Sc5Ga2N7 (R-3m)

This crystal was built from Sc5In2N7 (R-3m; itself made from ScN by substitution) by replacing In by Ga.

We optimised the atoms and lattice with plane-wave PBE in VASP, keeping the symmetry. For comparison we relaxed it with the machine-learned potential PET-OMat-S.

Computing times, on virtual CPUs of a shared server
Method | k-points | One run
PBE (VASP) | 12×12×12 | 3.1 min on 12 CPUs
PET-OMat-S | n/a | under 1 s on 1 CPU
One run is the wall time to compute the 14-atom cell from scratch, at fixed geometry with those k-points, plus any analysis of its bands, orbitals and charges, which differs between methods.

A machine-learned potential finds that this structure, once disturbed, distorts and gains at least 17 meV per atom.

The crystal is trigonal (R-3m). Its primitive cell in POSCAR format:
Sc5Ga2N7
1.0
-3.1579 0 0
1.579 -2.7348 0
1.579 0.9116 17.8974
N Sc Ga
7 5 2
Direct
0.7155 0.3577 0.0732
0.2845 0.6423 0.9268
0.8535 0.9267 0.7802
0.4234 0.2117 0.6351
0 0.5 0.5
0.5766 0.7883 0.3649
0.1465 0.0733 0.2198
0.431 0.7155 0.1465
0 0 0
0.569 0.2845 0.8535
0.1379 0.5689 0.7068
0.8621 0.4311 0.2932
0.7123 0.8562 0.5685
0.2877 0.1438 0.4315

Band gap (eV): PBE gives 0.31
Formation energy (eV/atom): PBE gives −1.349, PET-OMat-S gives −1.402
Volume per atom (Å³): PBE gives 11.04, PET-OMat-S gives 11.04
Bulk modulus (GPa): PET-OMat-S gives 195
Harmonic-mean electron mass (m_e): PBE gives 0.293
Harmonic-mean hole mass (m_e): PBE gives 0.50

In PBE the gap is indirect; the valence edge is mainly N p; the conduction edge is mainly Sc d.

At 0 K, PET-OMat-S finds it unstable, with imaginary vibration at the zone centre (down to 148i cm⁻¹).